Computed properties of Ba2ThCu2Se5 (C2/m)

The starting structure is a calculated one from the Open Quantum Materials Database.

Method
HSE06: hybrid DFT (our DFT code), gave the structure
r2SCAN: meta-GGA DFT (our DFT code), relaxed for itself
SevenNet-0: machine-learned potential, relaxed for itself
MS-B86bl: meta-GGA DFT (VASP), at the HSE06 geometry

Computing times, on virtual CPUs of a shared AMD EPYC server
Method | k-points | One run
HSE06 (our DFT code) | 6×6×6 | 60 s on 12 CPUs
r2SCAN (our DFT code) | 6×6×6 | 2.5 min on 1 CPU
MS-B86bl (VASP) | 6×6×6 | not given
r2SCAN+D3(BJ)-ATM (our DFT code) | 6×6×6 | 93 s on 1 CPU
HSEsol (VASP) | 3×3×3 | not given
SevenNet-0 | n/a | under 1 s on 1 CPU
One run is the wall time to compute the 10-atom cell from scratch, at fixed geometry with those k-points, plus any analysis of its bands, orbitals and charges, which differs between methods.

Spin-orbit coupling is left out of the properties listed below, though the crystal holds Th. MS-B86bl is a meta-GGA “made simple”, meant for molecules on metals. MS-B86bl typically makes a semiconductor's gap 0.8 eV too narrow.

Structure
data_Ba2ThCu2Se5
_symmetry_space_group_name_H-M 'C2/m'
_symmetry_Int_Tables_number 12
_cell_length_a 14.203
_cell_length_b 4.296
_cell_length_c 9.826
_cell_angle_alpha 90
_cell_angle_beta 115.73
_cell_angle_gamma 90
loop_
_atom_site_label
_atom_site_fract_x
_atom_site_fract_y
_atom_site_fract_z
Cu1 0.5533 0 0.2932
Se1 0 0.5 0.5
Se2 0.15 0 0.3126
Se3 0.3831 0 0.0635
Ba1 0.174 0 0.6903
Th1 0 0 0

Ba has 4 Se at 3.19 to 3.31 Å.

Stability
At 0 K, PBEsol in our DFT code finds no imaginary vibration at the zone centre.

Properties
Band gap (eV): HSE06 gives 1.57, r2SCAN gives 0.96, MS-B86bl gives 0.99
Formation energy (eV/atom): HSE06 gives −1.668, r2SCAN gives −1.682, SevenNet-0 gives −1.469
Volume per atom (Å³): HSE06 gives 27.00, r2SCAN gives 26.87, SevenNet-0 gives 27.16
Bulk modulus (GPa): SevenNet-0 gives 37
Harmonic-mean electron mass (m_e): r2SCAN gives 0.533, MS-B86bl gives 0.548
Harmonic-mean hole mass (m_e): r2SCAN gives 0.60, MS-B86bl gives 0.57
Shear modulus (GPa): SevenNet-0 gives 15
Debye temperature from elasticity (K): SevenNet-0 gives 173

In HSE06 the gap is indirect. PBEsol in our DFT code disagrees on the Debye temperature from elasticity, giving 223 K.